Relaxed structures: TiFeSi

One point defect at a time was put into TiFeSi: Si vacancy; Fe-on-Si antisite; Fe vacancy. The perfect cell has 24 atoms. Its lattice was held, and the atoms relaxed.

TiFeSi (Pnma), relaxed in r2SCAN:
{"group": "Pnma", "cell": {"a": 6.014, "b": 3.888, "c": 6.632}, "sites": [["Fe", "4c", 0.1565, 0.25, 0.4442], ["Si", "4c", 0.219, 0.75, 0.611], ["Ti", "4c", 0.0084, 0.75, 0.2042]]}

TiFeSi (Pnma), relaxed in r2SCAN+rVV10:
{"group": "Pnma", "cell": {"a": 5.997, "b": 3.88, "c": 6.622}, "sites": [["Fe", "4c", 0.1568, 0.25, 0.4441], ["Si", "4c", 0.2192, 0.75, 0.611], ["Ti", "4c", 0.0078, 0.75, 0.2039]]}

A neutral Si vacancy in TiFeSi (Pnma), 24-atom cell, relaxed in r2SCAN:
23
Lattice="-6.0142 3.8881 0 6.0142 3.8881 0 0 3.8881 -6.6322" pbc="T T T"
Fe 2.027 8.748 -6.261
Fe -3.59 8.748 -6.132
Si -1.708 4.86 -5.882
Ti -0.148 6.878 -5.321
Ti -0.148 10.618 -5.321
Ti -3.083 6.786 -4.665
Ti 2.932 6.822 -4.665
Si 1.304 4.86 -4.099
Si 1.253 8.748 -4.061
Fe -1.031 8.748 -3.774
Fe -0.926 4.86 -3.695
Fe 0.951 2.916 -2.955
Fe 0.951 6.804 -2.955
Si -1.304 2.919 -2.593
Si -1.304 6.802 -2.593
Ti -2.945 4.86 -2.03
Ti 3.021 4.86 -1.974
Ti 0.016 0.972 -1.317
Ti -0.008 4.86 -1.251
Si 1.709 2.864 -0.701
Si 1.709 6.856 -0.701
Fe -2.008 2.919 -0.372
Fe 4.006 2.913 -0.372

A neutral Si vacancy in TiFeSi (Pnma), 24-atom cell, relaxed in PBEsol:
23
Lattice="-5.9617 3.8636 0 5.9617 3.8636 0 0 3.8636 -6.6423" pbc="T T T"
Fe 2.01 8.693 -6.266
Fe -3.516 8.693 -6.147
Si -1.689 4.83 -5.883
Ti -0.126 6.824 -5.329
Ti -0.126 10.562 -5.329
Ti -3.032 6.744 -4.665
Ti 2.93 6.778 -4.665
Si 1.308 4.83 -4.135
Si 1.239 8.693 -4.072
Fe -1.059 8.693 -3.848
Fe -0.908 4.83 -3.696
Fe 0.968 2.907 -2.956
Fe 0.968 6.752 -2.956
Si -1.295 2.888 -2.599
Si -1.295 6.771 -2.599
Ti -2.955 4.83 -2.069
Ti 2.934 4.83 -1.984
Ti -0.005 0.966 -1.309
Ti -0.122 4.83 -1.155
Si 1.686 2.844 -0.7
Si 1.686 6.815 -0.7
Fe -1.95 2.925 -0.369
Fe 4.011 2.871 -0.369

A neutral Si vacancy in TiFeSi (Pnma), 24-atom cell, relaxed in r2SCAN+rVV10:
23
Lattice="-5.9967 3.8801 0 5.9967 3.8801 0 0 3.8801 -6.6224" pbc="T T T"
Fe 2.022 8.73 -6.253
Fe -3.575 8.73 -6.124
Si -1.702 4.85 -5.872
Ti -0.141 6.858 -5.314
Ti -0.141 10.602 -5.314
Ti -3.069 6.773 -4.656
Ti 2.928 6.807 -4.656
Si 1.302 4.85 -4.094
Si 1.248 8.73 -4.058
Fe -1.039 8.73 -3.785
Fe -0.923 4.85 -3.688
Fe 0.952 2.91 -2.95
Fe 0.952 6.79 -2.95
Si -1.301 2.91 -2.589
Si -1.301 6.79 -2.589
Ti -2.944 4.85 -2.034
Ti 3.003 4.85 -1.973
Ti 0.013 0.97 -1.313
Ti -0.029 4.85 -1.228
Si 1.703 2.858 -0.701
Si 1.703 6.842 -0.701
Fe -1.993 2.918 -0.368
Fe 4.004 2.902 -0.368

A neutral Fe-on-Si antisite in TiFeSi (Pnma), 24-atom cell, relaxed in r2SCAN:
24
Lattice="-6.0142 3.8881 0 6.0142 3.8881 0 0 3.8881 -6.6322" pbc="T T T"
Fe -3.854 8.748 -6.257
Fe 2.058 8.748 -6.272
Si -1.707 4.86 -5.917
Fe -1.515 8.748 -5.839
Ti -0.035 6.749 -5.318
Ti -0.035 10.747 -5.318
Ti -3.068 6.792 -4.667
Ti 2.946 6.816 -4.667
Si 1.327 4.86 -4.065
Si 1.261 8.748 -4.085
Fe -0.938 4.86 -3.703
Fe -1.011 8.748 -3.746
Fe 0.934 2.904 -2.962
Fe 0.934 6.816 -2.962
Si -1.302 2.929 -2.561
Si -1.302 6.791 -2.561
Ti -2.981 4.86 -2.005
Ti 3.03 4.86 -2.002
Ti 0.049 0.972 -1.32
Ti -0.052 4.86 -1.147
Si 1.693 2.911 -0.761
Si 1.693 6.809 -0.761
Fe 3.944 2.871 -0.345
Fe -2.071 2.961 -0.345

A neutral Fe-on-Si antisite in TiFeSi (Pnma), 24-atom cell, relaxed in PBEsol:
24
Lattice="-5.9617 3.8636 0 5.9617 3.8636 0 0 3.8636 -6.6423" pbc="T T T"
Fe -3.793 8.693 -6.25
Fe 2.034 8.693 -6.28
Si -1.676 4.83 -5.923
Fe -1.543 8.693 -5.835
Ti -0.009 6.711 -5.336
Ti -0.009 10.675 -5.336
Ti -3.011 6.735 -4.659
Ti 2.95 6.787 -4.659
Si 1.327 4.83 -4.081
Si 1.262 8.693 -4.089
Fe -1.003 8.693 -3.777
Fe -0.929 4.83 -3.709
Fe 0.928 2.89 -2.953
Fe 0.928 6.769 -2.953
Si -1.309 2.907 -2.562
Si -1.309 6.752 -2.562
Ti -2.99 4.83 -2.03
Ti 2.972 4.83 -2.008
Ti 0.016 0.966 -1.324
Ti -0.044 4.83 -1.172
Si 1.667 2.884 -0.761
Si 1.667 6.775 -0.761
Fe 3.918 2.844 -0.344
Fe -2.043 2.951 -0.344

A neutral Fe-on-Si antisite in TiFeSi (Pnma), 24-atom cell, relaxed in r2SCAN+rVV10:
24
Lattice="-5.9967 3.8801 0 5.9967 3.8801 0 0 3.8801 -6.6224" pbc="T T T"
Fe 2.05 8.73 -6.262
Fe -3.839 8.73 -6.244
Si -1.701 4.85 -5.907
Fe -1.515 8.73 -5.831
Ti -0.031 6.737 -5.312
Ti -0.031 10.723 -5.312
Ti -3.055 6.778 -4.657
Ti 2.941 6.803 -4.657
Si 1.324 4.85 -4.06
Si 1.261 8.73 -4.078
Fe -0.937 4.85 -3.697
Fe -1.008 8.73 -3.743
Fe 0.933 2.899 -2.955
Fe 0.933 6.802 -2.955
Si -1.302 2.922 -2.557
Si -1.302 6.778 -2.557
Ti -2.977 4.85 -2.005
Ti 3.017 4.85 -2
Ti 0.042 0.97 -1.318
Ti -0.049 4.85 -1.153
Si 1.687 2.904 -0.759
Si 1.687 6.796 -0.759
Fe 3.935 2.865 -0.345
Fe -2.062 2.956 -0.345

A neutral Fe vacancy in TiFeSi (Pnma), 24-atom cell, relaxed in r2SCAN:
23
Lattice="-6.0142 3.8881 0 6.0142 3.8881 0 0 3.8881 -6.6322" pbc="T T T"
Fe -3.923 8.748 -6.242
Fe 2.06 8.748 -6.188
Si -1.65 4.86 -5.944
Si -1.661 8.748 -5.909
Ti -0.019 6.768 -5.262
Ti -0.019 10.729 -5.262
Ti -3.099 6.709 -4.691
Ti 2.915 6.9 -4.691
Si 1.386 4.86 -4.046
Si 1.18 8.748 -3.973
Fe -0.906 4.86 -3.718
Fe 0.958 2.941 -2.911
Fe 0.958 6.779 -2.911
Si -1.319 2.86 -2.642
Si -1.319 6.861 -2.642
Ti -2.949 4.86 -1.968
Ti 3.003 4.86 -1.938
Ti 0.062 0.972 -1.421
Ti 0.019 4.86 -1.362
Si 1.688 2.92 -0.712
Si 1.688 6.801 -0.712
Fe -2.061 2.926 -0.374
Fe 3.954 2.906 -0.374

A neutral Fe vacancy in TiFeSi (Pnma), 24-atom cell, relaxed in PBEsol:
23
Lattice="-5.9617 3.8636 0 5.9617 3.8636 0 0 3.8636 -6.6423" pbc="T T T"
Fe -3.884 8.693 -6.245
Fe 2.03 8.693 -6.181
Si -1.625 4.83 -5.966
Si -1.631 8.693 -5.877
Ti 0.003 6.708 -5.276
Ti 0.003 10.678 -5.276
Ti -3.059 6.65 -4.704
Ti 2.903 6.873 -4.704
Si 1.4 4.83 -4.051
Si 1.137 8.693 -3.981
Fe -0.902 4.83 -3.732
Fe 0.956 2.925 -2.907
Fe 0.956 6.734 -2.907
Si -1.315 2.833 -2.658
Si -1.315 6.826 -2.658
Ti -2.948 4.83 -1.991
Ti 2.961 4.83 -1.926
Ti 0.052 0.966 -1.419
Ti -0.014 4.83 -1.355
Si 1.664 2.9 -0.713
Si 1.664 6.76 -0.713
Fe -2.031 2.916 -0.384
Fe 3.931 2.88 -0.384

A neutral Fe vacancy in TiFeSi (Pnma), 24-atom cell, relaxed in r2SCAN+rVV10:
23
Lattice="-5.9967 3.8801 0 5.9967 3.8801 0 0 3.8801 -6.6224" pbc="T T T"
Fe -3.911 8.73 -6.233
Fe 2.051 8.73 -6.178
Si -1.645 4.85 -5.937
Si -1.654 8.73 -5.891
Ti -0.016 6.752 -5.257
Ti -0.016 10.709 -5.257
Ti -3.089 6.693 -4.683
Ti 2.908 6.888 -4.683
Si 1.384 4.85 -4.04
Si 1.171 8.73 -3.968
Fe -0.906 4.85 -3.712
Fe 0.958 2.935 -2.906
Fe 0.958 6.765 -2.906
Si -1.316 2.85 -2.641
Si -1.316 6.85 -2.641
Ti -2.943 4.85 -1.969
Ti 2.992 4.85 -1.935
Ti 0.06 0.97 -1.415
Ti 0.014 4.85 -1.357
Si 1.682 2.913 -0.712
Si 1.682 6.787 -0.712
Fe -2.051 2.922 -0.373
Fe 3.945 2.899 -0.373
